Relaxed structures: ZnSiP2

In ZnSiP2, one Zn atom in 8 was replaced by Na or Rh. All runs used one cell of 32 atoms, in which the atoms and the lattice relaxed.

Na substituting for Zn in ZnSiP2 (I-42d), 1 in 8, spin-polarized, relaxed in r2SCAN (our DFT code):
{"group": "I-4", "cell": {"a": 7.668, "c": 21.036}, "sites": [["Na", "2d", 0, 0.5, 0.75], ["P", "8g", 0.0067, 0.7373, 0.4398], ["P", "8g", 0.008, 0.2205, 0.6808], ["P", "8g", 0.0093, 0.2422, 0.1879], ["P", "8g", 0.0112, 0.7432, 0.9365], ["Si", "4e", 0, 0, 0.2501], ["Si", "4f", 0, 0.5, 0.5028], ["Si", "8g", 0.2444, 0.7473, 0.376], ["Zn", "2a", 0, 0, 0], ["Zn", "2b", 0, 0, 0.5], ["Zn", "2c", 0, 0.5, 0.25], ["Zn", "8g", 0.2448, 0.75, 0.1237]]}

Na substituting for Zn in ZnSiP2 (I-42d), 1 in 8, spin-polarized, relaxed in PBEsol (VASP):
{"group": "I-4", "cell": {"a": 7.636, "c": 21.005}, "sites": [["Na", "2d", 0, 0.5, 0.75], ["P", "8g", 0.0055, 0.7381, 0.44], ["P", "8g", 0.0066, 0.2207, 0.6804], ["P", "8g", 0.0085, 0.2433, 0.188], ["P", "8g", 0.0104, 0.7445, 0.9365], ["Si", "4e", 0, 0, 0.2501], ["Si", "4f", 0, 0.5, 0.5031], ["Si", "8g", 0.244, 0.7472, 0.376], ["Zn", "2a", 0, 0, 0], ["Zn", "2b", 0, 0, 0.5], ["Zn", "2c", 0, 0.5, 0.25], ["Zn", "8g", 0.244, 0.75, 0.1235]]}

Na substituting for Zn in ZnSiP2 (I-42d), 1 in 8, spin-polarized, relaxed in GAM (VASP):
{"group": "I-4", "cell": {"a": 7.72, "c": 20.981}, "sites": [["Na", "2d", 0, 0.5, 0.75], ["P", "8g", 0.0106, 0.7342, 0.4395], ["P", "8g", 0.0119, 0.2179, 0.6813], ["P", "8g", 0.013, 0.2384, 0.1879], ["P", "8g", 0.0144, 0.739, 0.9366], ["Si", "4e", 0, 0, 0.25], ["Si", "4f", 0, 0.5, 0.5024], ["Si", "8g", 0.245, 0.7478, 0.3759], ["Zn", "2a", 0, 0, 0], ["Zn", "2b", 0, 0, 0.5], ["Zn", "2c", 0, 0.5, 0.25], ["Zn", "8g", 0.2456, 0.7503, 0.124]]}

Na substituting for Zn in ZnSiP2 (I-42d), 1 in 8, spin-polarized, relaxed in r2SCAN+D3(BJ) (our DFT code):
{"group": "I-4", "cell": {"a": 7.628, "c": 20.939}, "sites": [["Na", "2d", 0, 0.5, 0.75], ["P", "8g", 0.0064, 0.7376, 0.4398], ["P", "8g", 0.0076, 0.221, 0.6809], ["P", "8g", 0.0091, 0.2425, 0.1879], ["P", "8g", 0.011, 0.7435, 0.9365], ["Si", "4e", 0, 0, 0.25], ["Si", "4f", 0, 0.5, 0.5028], ["Si", "8g", 0.2444, 0.7474, 0.3759], ["Zn", "2a", 0, 0, 0], ["Zn", "2b", 0, 0, 0.5], ["Zn", "2c", 0, 0.5, 0.25], ["Zn", "8g", 0.2447, 0.7501, 0.1237]]}

Rh substituting for Zn in ZnSiP2 (I-42d), 1 in 8, spin-polarized, relaxed in r2SCAN (our DFT code):
{"group": "I-4", "cell": {"a": 7.623, "c": 20.733}, "sites": [["P", "8g", 0.0063, 0.2455, 0.6919], ["P", "8g", 0.0079, 0.7438, 0.4364], ["P", "8g", 0.0085, 0.2425, 0.187], ["P", "8g", 0.0092, 0.7405, 0.9375], ["Rh", "2d", 0, 0.5, 0.75], ["Si", "4e", 0, 0, 0.2483], ["Si", "4f", 0, 0.5, 0.001], ["Si", "8g", 0.2473, 0.2507, 0.6263], ["Zn", "2a", 0, 0, 0], ["Zn", "2b", 0, 0, 0.5], ["Zn", "2c", 0, 0.5, 0.25], ["Zn", "8g", 0.2479, 0.252, 0.8741]]}

Rh substituting for Zn in ZnSiP2 (I-42d), 1 in 8, spin-polarized, relaxed in PBEsol (VASP):
{"group": "I-4", "cell": {"a": 7.594, "c": 20.681}, "sites": [["P", "8g", 0.0047, 0.2469, 0.692], ["P", "8g", 0.007, 0.7449, 0.4363], ["P", "8g", 0.0075, 0.2436, 0.1869], ["P", "8g", 0.0085, 0.7414, 0.9376], ["Rh", "2d", 0, 0.5, 0.75], ["Si", "4e", 0, 0, 0.2483], ["Si", "4f", 0, 0.5, 0.0011], ["Si", "8g", 0.2467, 0.2509, 0.6265], ["Zn", "2a", 0, 0, 0], ["Zn", "2b", 0, 0, 0.5], ["Zn", "2c", 0, 0.5, 0.25], ["Zn", "8g", 0.2476, 0.2521, 0.8742]]}

Rh substituting for Zn in ZnSiP2 (I-42d), 1 in 8, spin-polarized, relaxed in GAM (VASP):
{"group": "I-4", "cell": {"a": 7.668, "c": 20.696}, "sites": [["P", "8g", 0.0105, 0.2428, 0.6924], ["P", "8g", 0.0114, 0.7402, 0.4363], ["P", "8g", 0.0119, 0.2389, 0.187], ["P", "8g", 0.013, 0.7369, 0.9376], ["Rh", "2d", 0, 0.5, 0.75], ["Si", "4e", 0, 0, 0.2482], ["Si", "4f", 0, 0.5, 0.001], ["Si", "8g", 0.2475, 0.2507, 0.6264], ["Zn", "2a", 0, 0, 0], ["Zn", "2b", 0, 0, 0.5], ["Zn", "2c", 0, 0.5, 0.25], ["Zn", "8g", 0.2473, 0.2524, 0.874]]}

Rh substituting for Zn in ZnSiP2 (I-42d), 1 in 8, spin-polarized, relaxed in r2SCAN+D3(BJ) (our DFT code):
{"group": "I-4", "cell": {"a": 7.586, "c": 20.627}, "sites": [["P", "8g", 0.006, 0.2453, 0.6918], ["P", "8g", 0.0076, 0.744, 0.4364], ["P", "8g", 0.0082, 0.2429, 0.1869], ["P", "8g", 0.0091, 0.7407, 0.9375], ["Rh", "2d", 0, 0.5, 0.75], ["Si", "4e", 0, 0, 0.2482], ["Si", "4f", 0, 0.5, 0.001], ["Si", "8g", 0.2472, 0.2506, 0.6263], ["Zn", "2a", 0, 0, 0], ["Zn", "2b", 0, 0, 0.5], ["Zn", "2c", 0, 0.5, 0.25], ["Zn", "8g", 0.2479, 0.252, 0.8742]]}
